Relaxed structures: Al6P2AsSb3

One point defect at a time was put into Al6P2AsSb3: Al-on-P antisite (site 2 of 2); Al vacancy (site 1 of 6). The perfect cell has 24 atoms. Its lattice was held, and the atoms relaxed.

A neutral Al-on-P antisite (site 2 of 2) in Al6P2AsSb3 (Pmm2), 24-atom cell, spin-polarized, relaxed in r2SCAN:
24
Lattice="-4.146 4.1461 0 -4.146 -4.1461 0 4.146 0 17.5361" pbc="T T T"
P -2.073 0 1.279
Al -6.219 0 1.374
Al -2.073 -1.919 2.646
Al -2.073 1.919 2.646
Sb -4.146 -2.073 4.256
Sb -4.146 2.073 4.256
Al -4.181 0 5.87
Al 0.035 0 5.87
As -2.073 0 7.195
As -6.219 0 7.27
Al -2.073 -2.051 8.596
Al -2.073 2.051 8.596
Sb 0 -2.073 10.19
Sb 0 2.073 10.19
Al -4.169 0 11.786
Al 0.023 0 11.786
Sb -2.073 0 13.34
Sb 2.073 0 13.408
Al -2.073 -2.041 14.975
Al -2.073 2.041 14.975
P 0 -2.073 16.229
P 0 2.073 16.229
Al 0.092 0 17.503
Al 4.054 0 17.503

A neutral Al-on-P antisite (site 2 of 2) in Al6P2AsSb3 (Pmm2), 24-atom cell, spin-polarized, relaxed in PBEsol (doubtful):
24
Lattice="-4.1392 4.1398 0 -4.1392 -4.1398 0 4.1392 0 17.4577" pbc="T T T"
P -2.07 0 1.243
Al -6.209 0 1.375
Al -2.07 -1.898 2.614
Al -2.07 1.898 2.614
Sb -4.139 -2.07 4.218
Sb -4.139 2.07 4.218
Al -4.186 0 5.841
Al 0.047 0 5.841
As -2.07 0 7.143
As -6.209 0 7.253
Al -2.07 -2.038 8.56
Al -2.07 2.038 8.56
Sb 0 -2.07 10.151
Sb 0 2.07 10.151
Al -4.172 0 11.741
Al 0.032 0 11.741
Sb -2.07 0 13.283
Sb 2.07 0 13.371
Al -2.07 -2.032 14.922
Al -2.07 2.032 14.922
P 0 -2.07 16.164
P 0 2.07 16.164
Al 0.076 0 17.43
Al 4.063 0 17.43

A neutral Al vacancy (site 1 of 6) in Al6P2AsSb3 (Pmm2), 24-atom cell, relaxed in r2SCAN:
23
Lattice="-4.146 4.1461 0 -4.146 -4.1461 0 4.146 0 17.5361" pbc="T T T"
Al -4.146 0 0.02
P -6.119 0 1.308
P -2.173 0 1.308
Al -2.073 -2.073 2.472
Al -2.073 2.073 2.472
Sb -4.146 -2.081 4.173
Sb -4.146 2.081 4.173
Al -4.146 0 5.773
Al 0 0 5.798
As -6.212 0 7.185
As -2.08 0 7.185
Al -2.073 -2.073 8.57
Al -2.073 2.073 8.57
Sb 0 -2.066 10.196
Sb 0 2.066 10.196
Al -4.146 0 11.819
Al 0 0 11.843
Sb -2.079 0 13.438
Sb 2.079 0 13.438
Al -2.073 -2.073 15.149
Al -2.073 2.073 15.149
P 0 -1.997 16.311
P 0 1.997 16.311

A neutral Al vacancy (site 1 of 6) in Al6P2AsSb3 (Pmm2), 24-atom cell, relaxed in PBEsol:
23
Lattice="-4.1392 4.1398 0 -4.1392 -4.1398 0 4.1392 0 17.4577" pbc="T T T"
Al -4.139 0 0.024
P -6.196 0 1.192
P -2.083 0 1.192
Al -2.07 -2.07 2.369
Al -2.07 2.07 2.369
Sb -4.139 -2.061 4.093
Sb -4.139 2.061 4.093
Al -4.139 0 5.72
Al 0 0 5.71
As -6.211 0 7.132
As -2.068 0 7.132
Al -2.07 -2.07 8.524
Al -2.07 2.07 8.524
Sb 0 -2.076 10.177
Sb 0 2.076 10.177
Al -4.139 0 11.828
Al 0 0 11.811
Sb -2.057 0 13.448
Sb 2.057 0 13.448
Al -2.07 -2.07 15.171
Al -2.07 2.07 15.171
P 0 -2.074 16.346
P 0 2.074 16.346
